Relaxed structures: CdSnAs2

In CdSnAs2, every Cd atom was replaced by Be or Mg. Each began in the structure of CdSnAs2, and the atoms and the lattice relaxed within its symmetry.

CdSnAs2 (I-42d), relaxed in vdW-DF2 (VASP):
{"group": "I-42d", "cell": {"a": 6.41, "c": 12.592}, "sites": [["As", "8d", 0.2465, 0.75, 0.625], ["Cd", "4a", 0, 0, 0], ["Sn", "4b", 0, 0, 0.5]]}

CdSnAs2 (I-42d), relaxed in HISS (our DFT code):
{"group": "I-42d", "cell": {"a": 6.105, "c": 11.942}, "sites": [["As", "8d", 0.2431, 0.75, 0.625], ["Cd", "4a", 0, 0, 0], ["Sn", "4b", 0, 0, 0.5]]}

BeSnAs2 (I-42d), relaxed in r2SCAN (our DFT code):
{"group": "I-42d", "cell": {"a": 5.612, "c": 11.294}, "sites": [["As", "8d", 0.1974, 0.75, 0.125], ["Be", "4a", 0, 0, 0], ["Sn", "4b", 0, 0, 0.5]]}

BeSnAs2 (I-42d), relaxed in vdW-DF2 (VASP):
{"group": "I-42d", "cell": {"a": 5.798, "c": 11.667}, "sites": [["As", "8d", 0.1914, 0.75, 0.125], ["Be", "4a", 0, 0, 0], ["Sn", "4b", 0, 0, 0.5]]}

BeSnAs2 (I-42d), relaxed in HISS (our DFT code):
{"group": "I-42d", "cell": {"a": 5.579, "c": 11.228}, "sites": [["As", "8d", 0.2002, 0.75, 0.125], ["Be", "4a", 0, 0, 0], ["Sn", "4b", 0, 0, 0.5]]}

BeSnAs2 (I-42d), relaxed in HSE06 (VASP):
{"group": "I-42d", "cell": {"a": 5.597, "c": 11.262}, "sites": [["As", "8d", 0.1975, 0.75, 0.125], ["Be", "4a", 0, 0, 0], ["Sn", "4b", 0, 0, 0.5]]}

MgSnAs2 (I-42d), relaxed in r2SCAN (our DFT code):
{"group": "I-42d", "cell": {"a": 6.092, "c": 11.924}, "sites": [["As", "8d", 0.2498, 0.75, 0.625], ["Mg", "4a", 0, 0, 0], ["Sn", "4b", 0, 0, 0.5]]}

MgSnAs2 (I-42d), relaxed in vdW-DF2 (VASP):
{"group": "I-42d", "cell": {"a": 6.262, "c": 12.444}, "sites": [["As", "8d", 0.2416, 0.75, 0.125], ["Mg", "4a", 0, 0, 0], ["Sn", "4b", 0, 0, 0.5]]}

MgSnAs2 (I-42d), relaxed in HISS (our DFT code):
{"group": "I-42d", "cell": {"a": 6.071, "c": 11.834}, "sites": [["As", "8d", 0.2466, 0.75, 0.625], ["Mg", "4a", 0, 0, 0], ["Sn", "4b", 0, 0, 0.5]]}

MgSnAs2 (I-42d), held on the lattice of CdSnAs2, relaxed in r2SCAN (our DFT code):
{"group": "I-42d", "cell": {"a": 6.144, "c": 12.028}, "sites": [["As", "8d", 0.2487, 0.75, 0.625], ["Mg", "4a", 0, 0, 0], ["Sn", "4b", 0, 0, 0.5]]}

MgSnAs2 (I-42d), held on the lattice of CdSnAs2, relaxed in vdW-DF2 (VASP):
{"group": "I-42d", "cell": {"a": 6.41, "c": 12.592}, "sites": [["As", "8d", 0.2437, 0.75, 0.125], ["Mg", "4a", 0, 0, 0], ["Sn", "4b", 0, 0, 0.5]]}

MgSnAs2 (I-42d), held on the lattice of CdSnAs2, relaxed in HISS (our DFT code):
{"group": "I-42d", "cell": {"a": 6.104, "c": 11.945}, "sites": [["As", "8d", 0.2457, 0.75, 0.625], ["Mg", "4a", 0, 0, 0], ["Sn", "4b", 0, 0, 0.5]]}

MgSnAs2 (I-42d), held on the lattice of CdSnAs2, relaxed in HSE06 (VASP):
{"group": "I-42d", "cell": {"a": 6.128, "c": 12.04}, "sites": [["As", "8d", 0.2479, 0.75, 0.625], ["Mg", "4a", 0, 0, 0], ["Sn", "4b", 0, 0, 0.5]]}
